HfMnCu3Zn (R3m)

This crystal was modelled from HfCu4Zn (F-43m) by replacing 25% of the Cu by Mn in an ordered pattern.

Method
Our DFT code relaxed the cell in r2SCAN, with our DFT code's soft PAW datasets, plane waves to 500 eV, Gaussian smearing of 0.1 eV. A copy was also relaxed with the hybrid HSE06 (our DFT code) and PBEsol (our DFT code).

Computing times, on virtual CPUs of a shared AMD EPYC server
Method | k-points | One run
r2SCAN (our DFT code) | 9×9×9 | 1.7 min on 2 CPUs
PBEsol (our DFT code) | 9×9×9 | 1.9 min on 1 CPU
LAK (VASP) | 9×9×9 | not given
HSE06 (our DFT code) | 7×7×7 | 65 s on 8 CPUs
One run is the wall time to compute the 6-atom cell from scratch, at fixed geometry with those k-points, plus any analysis of its bands, orbitals and charges, which differs between methods.

r2SCAN tends to overstate a metal's moments. The formation energy's elemental references include antiferromagnetic fcc Mn. HSE06 tends to make a metal's bands too wide and its moments too large, so a GGA is often nearer to measurement. Bulk HfMnCu3Zn was computed with parallel spins. At its relaxed geometry under PBEsol, the lower of two antiparallel starts ends about 50 meV per magnetic atom lower, so the moment, gap and stability given are not the ground state's. That test may not hold for r2SCAN, which finds much larger moments.

Properties
Formation energy (eV/atom): r2SCAN gives −0.052, PBEsol gives −0.015
Spin moment per atom (μB): r2SCAN gives 0.60, HSE06 gives 0.67, PBEsol gives 0.44
Volume per atom (Å³): r2SCAN gives 14.03, HSE06 gives 14.83, PBEsol gives 13.50
Bulk modulus (GPa): PBEsol gives 145

It has no band gap in r2SCAN. It has none in HSE06 either.

Stability
At 0 K, r2SCAN finds no imaginary vibration at the zone centre.

Structure
The crystal is trigonal (R3m). Its primitive cell in extended XYZ format, in Å:
6
Lattice="0 3.4735 3.4735 3.4837 -0.0102 3.4837 3.4735 3.4735 0" pbc="T T T"
Mn 4.34 2.607 4.34
Cu 4.346 4.341 2.606
Cu 2.606 2.601 2.606
Cu 2.606 4.341 4.346
Zn 5.236 5.185 5.236
Hf 3.484 -0.01 3.484